Relaxed structures: WMoGeSi3

In WMoGeSi3, one Si atom in 12 (next to 4 Ge, 1 Mo, 1 Si and 4 W) was replaced by Ga or Sn. All runs used one cell of 24 atoms, in which the atoms and the lattice relaxed.

WMoGeSi3 (P4mm), relaxed in r2SCAN (VASP):
{"group": "P4mm", "cell": {"a": 3.237, "c": 7.913}, "sites": [["Ge", "1a", 0, 0, 0.1629], ["Mo", "1b", 0.5, 0.5, 0.9938], ["Si", "1a", 0, 0, 0.832], ["Si", "1b", 0.5, 0.5, 0.3422], ["Si", "1b", 0.5, 0.5, 0.6665], ["W", "1a", 0, 0, 0.5025]]}

WMoGeSi3 (P4mm), relaxed in r2SCAN+rVV10 (VASP):
{"group": "P4mm", "cell": {"a": 3.23, "c": 7.906}, "sites": [["Ge", "1b", 0.5, 0.5, 0.1632], ["Mo", "1a", 0, 0, 0.9936], ["Si", "1a", 0, 0, 0.3426], ["Si", "1a", 0, 0, 0.6664], ["Si", "1b", 0.5, 0.5, 0.8317], ["W", "1b", 0.5, 0.5, 0.5025]]}

Ga substituting for Si (next to 4 Ge, 1 Mo, 1 Si and 4 W) in WMoGeSi3 (P4mm), 1 in 12, relaxed in r2SCAN (VASP):
{"group": "I4mm", "cell": {"a": 6.473, "c": 15.938}, "sites": [["Ga", "2a", 0, 0, 0.3323], ["Ge", "8c", 0.2498, 0.2498, 0.9184], ["Mo", "2a", 0, 0, 0.0038], ["Mo", "2a", 0, 0, 0.5048], ["Mo", "4b", 0, 0.5, 0.0032], ["Si", "2a", 0, 0, 0.1682], ["Si", "2a", 0, 0, 0.6663], ["Si", "2a", 0, 0, 0.8289], ["Si", "4b", 0, 0.5, 0.1662], ["Si", "4b", 0, 0.5, 0.3282], ["Si", "8c", 0.25, 0.25, 0.5843], ["W", "8c", 0.2468, 0.2468, 0.7474]]}

Ga substituting for Si (next to 4 Ge, 1 Mo, 1 Si and 4 W) in WMoGeSi3 (P4mm), 1 in 12, relaxed in PBEsol (VASP):
{"group": "I4mm", "cell": {"a": 6.448, "c": 15.942}, "sites": [["Ga", "2a", 0, 0, 0.3324], ["Ge", "8c", 0.2499, 0.2499, 0.9183], ["Mo", "2a", 0, 0, 0.0037], ["Mo", "2a", 0, 0, 0.5047], ["Mo", "4b", 0, 0.5, 0.0031], ["Si", "2a", 0, 0, 0.168], ["Si", "2a", 0, 0, 0.6661], ["Si", "2a", 0, 0, 0.8294], ["Si", "4b", 0, 0.5, 0.1661], ["Si", "4b", 0, 0.5, 0.3287], ["Si", "8c", 0.25, 0.25, 0.0842], ["W", "8c", 0.2469, 0.2469, 0.7474]]}

Sn substituting for Si (next to 4 Ge, 1 Mo, 1 Si and 4 W) in WMoGeSi3 (P4mm), 1 in 12, relaxed in r2SCAN (VASP):
{"group": "I4mm", "cell": {"a": 6.529, "c": 16.016}, "sites": [["Ge", "8c", 0.2427, 0.2427, 0.921], ["Mo", "2a", 0, 0, 0.0052], ["Mo", "2a", 0, 0, 0.5062], ["Mo", "4b", 0, 0.5, 0.003], ["Si", "2a", 0, 0, 0.1649], ["Si", "2a", 0, 0, 0.6658], ["Si", "2a", 0, 0, 0.8266], ["Si", "4b", 0, 0.5, 0.1658], ["Si", "4b", 0, 0.5, 0.3268], ["Si", "8c", 0.2481, 0.2481, 0.5844], ["Sn", "2a", 0, 0, 0.3341], ["W", "8c", 0.2447, 0.2447, 0.7461]]}

Sn substituting for Si (next to 4 Ge, 1 Mo, 1 Si and 4 W) in WMoGeSi3 (P4mm), 1 in 12, relaxed in PBEsol (VASP):
{"group": "I4mm", "cell": {"a": 6.5, "c": 16.023}, "sites": [["Ge", "8c", 0.2428, 0.2428, 0.9208], ["Mo", "2a", 0, 0, 0.0053], ["Mo", "2a", 0, 0, 0.506], ["Mo", "4b", 0, 0.5, 0.0028], ["Si", "2a", 0, 0, 0.1649], ["Si", "2a", 0, 0, 0.6654], ["Si", "2a", 0, 0, 0.8273], ["Si", "4b", 0, 0.5, 0.1655], ["Si", "4b", 0, 0.5, 0.3276], ["Si", "8c", 0.2483, 0.2483, 0.5843], ["Sn", "2a", 0, 0, 0.3341], ["W", "8c", 0.2445, 0.2445, 0.7462]]}

Sn substituting for Si (next to 4 Ge, 1 Mo, 1 Si and 4 W) in WMoGeSi3 (P4mm), 1 in 12, relaxed in r2SCAN+rVV10 (VASP):
{"group": "I4mm", "cell": {"a": 6.514, "c": 15.999}, "sites": [["Ge", "8c", 0.2427, 0.2427, 0.9209], ["Mo", "2a", 0, 0, 0.0052], ["Mo", "2a", 0, 0, 0.5061], ["Mo", "4b", 0, 0.5, 0.0031], ["Si", "2a", 0, 0, 0.1648], ["Si", "2a", 0, 0, 0.6659], ["Si", "2a", 0, 0, 0.8264], ["Si", "4b", 0, 0.5, 0.1659], ["Si", "4b", 0, 0.5, 0.3267], ["Si", "8c", 0.2481, 0.2481, 0.5845], ["Sn", "2a", 0, 0, 0.3339], ["W", "8c", 0.2448, 0.2448, 0.7462]]}
